Relaxed structures: HfZrGe2O8

In HfZrGe2O8, a fraction x of the Ge atoms was replaced by Ti. Every composition used one cell of 12 atoms with 2 of these sites, and the atoms and the lattice relaxed.

HfZrTiGeO8 (I-4), relaxed in PBE (GPAW):
{"group": "I-4", "cell": {"a": 4.953, "c": 10.566}, "sites": [["Ge", "2c", 0, 0.5, 0.25], ["Hf", "2b", 0, 0, 0.5], ["O", "8g", 0.1787, 0.721, 0.9159], ["O", "8g", 0.1822, 0.2429, 0.3352], ["Ti", "2a", 0, 0, 0], ["Zr", "2d", 0, 0.5, 0.75]]}
